Relaxed structures: GaB2NAs2

In GaB2NAs2, every As atom was replaced by P or Sb. Each began in the structure of GaB2NAs2, and the atoms and the lattice relaxed within its symmetry.

GaB2NAs2 (P3m1), relaxed in PBEsol (Quantum ESPRESSO):
{"group": "P3m1", "cell": {"a": 3.323, "c": 8.198}, "sites": [["As", "1a", 0, 0, 0.9838], ["As", "1c", "2/3", "1/3", 0.3214], ["B", "1a", 0, 0, 0.2353], ["B", "1b", "1/3", "2/3", 0.8893], ["Ga", "1c", "2/3", "1/3", 0.6209], ["N", "1b", "1/3", "2/3", 0.6992]]}

GaB2NAs2 (P3m1), relaxed in BLYP (VASP):
{"group": "P3m1", "cell": {"a": 3.405, "c": 8.375}, "sites": [["As", "1a", 0, 0, 0.9832], ["As", "1c", "2/3", "1/3", 0.3197], ["B", "1a", 0, 0, 0.2346], ["B", "1b", "1/3", "2/3", 0.8893], ["Ga", "1c", "2/3", "1/3", 0.6206], ["N", "1b", "1/3", "2/3", 0.7025]]}

GaB2NAs2 (P3m1), relaxed in rSCAN (VASP):
{"group": "P3m1", "cell": {"a": 3.327, "c": 8.202}, "sites": [["As", "1a", 0, 0, 0.9838], ["As", "1c", "2/3", "1/3", 0.3214], ["B", "1a", 0, 0, 0.2354], ["B", "1b", "1/3", "2/3", 0.8895], ["Ga", "1c", "2/3", "1/3", 0.6206], ["N", "1b", "1/3", "2/3", 0.6992]]}

GaB2NAs2 (P3m1), relaxed in LDA (SIESTA):
{"group": "P3m1", "cell": {"a": 3.309, "c": 8.163}, "sites": [["As", "1a", 0, 0, 0.9836], ["As", "1c", "2/3", "1/3", 0.3222], ["B", "1a", 0, 0, 0.2356], ["B", "1b", "1/3", "2/3", 0.8892], ["Ga", "1c", "2/3", "1/3", 0.6207], ["N", "1b", "1/3", "2/3", 0.6988]]}

GaB2NP2 (P3m1), relaxed in BLYP (VASP):
{"group": "P3m1", "cell": {"a": 3.26, "c": 8.067}, "sites": [["B", "1a", 0, 0, 0.2335], ["B", "1b", "1/3", "2/3", 0.8984], ["Ga", "1c", "2/3", "1/3", 0.6139], ["N", "1b", "1/3", "2/3", 0.7023], ["P", "1a", 0, 0, 0.9871], ["P", "1c", "2/3", "1/3", 0.3148]]}

GaB2NP2 (P3m1), relaxed in rSCAN (VASP):
{"group": "P3m1", "cell": {"a": 3.201, "c": 7.93}, "sites": [["B", "1a", 0, 0, 0.2344], ["B", "1b", "1/3", "2/3", 0.8979], ["Ga", "1c", "2/3", "1/3", 0.6141], ["N", "1b", "1/3", "2/3", 0.6998], ["P", "1a", 0, 0, 0.9874], ["P", "1c", "2/3", "1/3", 0.3164]]}

GaB2NP2 (P3m1), relaxed in LDA (SIESTA):
{"group": "P3m1", "cell": {"a": 3.186, "c": 7.896}, "sites": [["B", "1a", 0, 0, 0.2348], ["B", "1b", "1/3", "2/3", 0.8973], ["Ga", "1c", "2/3", "1/3", 0.614], ["N", "1b", "1/3", "2/3", 0.6995], ["P", "1a", 0, 0, 0.9872], ["P", "1c", "2/3", "1/3", 0.3173]]}

GaB2NSb2 (P3m1), relaxed in BLYP (VASP):
{"group": "P3m1", "cell": {"a": 3.678, "c": 9.027}, "sites": [["B", "1a", 0, 0, 0.2356], ["B", "1b", "1/3", "2/3", 0.8739], ["Ga", "1c", "2/3", "1/3", 0.6314], ["N", "1b", "1/3", "2/3", 0.7045], ["Sb", "1a", 0, 0, 0.9789], ["Sb", "1c", "2/3", "1/3", 0.3256]]}

GaB2NSb2 (P3m1), relaxed in rSCAN (VASP):
{"group": "P3m1", "cell": {"a": 3.576, "c": 8.814}, "sites": [["B", "1a", 0, 0, 0.2362], ["B", "1b", "1/3", "2/3", 0.8746], ["Ga", "1c", "2/3", "1/3", 0.6318], ["N", "1b", "1/3", "2/3", 0.6995], ["Sb", "1a", 0, 0, 0.9796], ["Sb", "1c", "2/3", "1/3", 0.3283]]}

GaB2NSb2 (P3m1), relaxed in LDA (SIESTA):
{"group": "P3m1", "cell": {"a": 3.549, "c": 8.75}, "sites": [["B", "1a", 0, 0, 0.2362], ["B", "1b", "1/3", "2/3", 0.875], ["Ga", "1c", "2/3", "1/3", 0.6316], ["N", "1b", "1/3", "2/3", 0.6987], ["Sb", "1a", 0, 0, 0.9794], ["Sb", "1c", "2/3", "1/3", 0.3291]]}

GaB2NP2 (P3m1), held on the lattice of GaB2NAs2, relaxed in BLYP (VASP):
{"group": "P3m1", "cell": {"a": 3.405, "c": 8.377}, "sites": [["B", "1a", 0, 0, 0.2313], ["B", "1b", "1/3", "2/3", 0.8967], ["Ga", "1c", "2/3", "1/3", 0.6177], ["N", "1b", "1/3", "2/3", 0.706], ["P", "1a", 0, 0, 0.9858], ["P", "1c", "2/3", "1/3", 0.3125]]}

GaB2NP2 (P3m1), held on the lattice of GaB2NAs2, relaxed in rSCAN (VASP):
{"group": "P3m1", "cell": {"a": 3.327, "c": 8.201}, "sites": [["B", "1a", 0, 0, 0.2332], ["B", "1b", "1/3", "2/3", 0.8966], ["Ga", "1c", "2/3", "1/3", 0.6168], ["N", "1b", "1/3", "2/3", 0.7022], ["P", "1a", 0, 0, 0.9862], ["P", "1c", "2/3", "1/3", 0.315]]}

GaB2NP2 (P3m1), held on the lattice of GaB2NAs2, relaxed in LDA (SIESTA):
{"group": "P3m1", "cell": {"a": 3.309, "c": 8.163}, "sites": [["B", "1a", 0, 0, 0.2335], ["B", "1b", "1/3", "2/3", 0.8964], ["Ga", "1c", "2/3", "1/3", 0.6167], ["N", "1b", "1/3", "2/3", 0.7019], ["P", "1a", 0, 0, 0.9859], ["P", "1c", "2/3", "1/3", 0.3156]]}
